Crystal record: Y2Tl2Te3S (Cm)

This crystal was built from YTlTe2 (R-3m) by replacing 25% of the Te by S in an ordered pattern.

VASP relaxed the cell in PBEsol, with PBE PAW potentials (S, Y_sv, Te, Tl_d), a 450 eV cutoff, Gaussian smearing of 0.02 eV. That geometry also served for the hybrid PBE0@PBE (GPAW).

Computing times, on virtual CPUs of a shared Intel Xeon server
Method | k-points | One run
PBEsol (VASP) | 6×4×6 | not given
PBE0@PBE (GPAW) | 3×2×3 | 3.2 min on 2 CPUs
One run is the wall time to compute the 8-atom cell from scratch, at fixed geometry with those k-points, plus any analysis of its bands, orbitals and charges, which differs between methods.

The PBE0@PBE k-mesh misses a band edge, which was reached by a step of 0.57 eV along the PBEsol bands. Spin-orbit coupling is left out of the properties listed below, though the crystal holds Te and Tl. The formation energy's elemental references include the S8 molecule. The thermal expansion is from quasi-harmonic theory to first order, for the perfect crystal. Against 85 measured crystals, PBEsol's mean coefficient was typically 8% off in insulators and 12% in metals, mostly too low, and one time in ten a quarter off or more. The phonons were computed in supercells, with k-meshes of their own.

Monoclinic, Cm (No. 8), with a = 15.936 Å, b = 4.261 Å, c = 7.359 Å, β = 98.6°
Y 2a (0.2460, 0, 0.734), 2a (0.7400, 0, 0.262)
S 2a (0.1598, 0, 0.391)
Te 2a (0.6336, 0, 0.875), 2a (0.3509, 0, 0.116), 2a (0.8672, 0, 0.622)
Tl 2a (0.9972, 0, 0.023), 2a (0.5052, 0, 0.478)

Band gap (eV): PBEsol gives 0.77, PBE0@PBE gives 2.13
Formation energy (eV/atom): PBEsol gives −1.140
Volume per atom (Å³): PBEsol gives 30.88
Mean linear thermal expansion coefficient at 300 K (10⁻⁶/K): PBEsol gives 17.9

In PBEsol the gap is indirect; the conduction edge is mainly Y d.

At 0 K, PBEsol finds no imaginary vibration at the zone centre. Its PBEsol energy of mixing from YTlTe2 and YTlS2 in the R-3m structure is +12 meV/atom.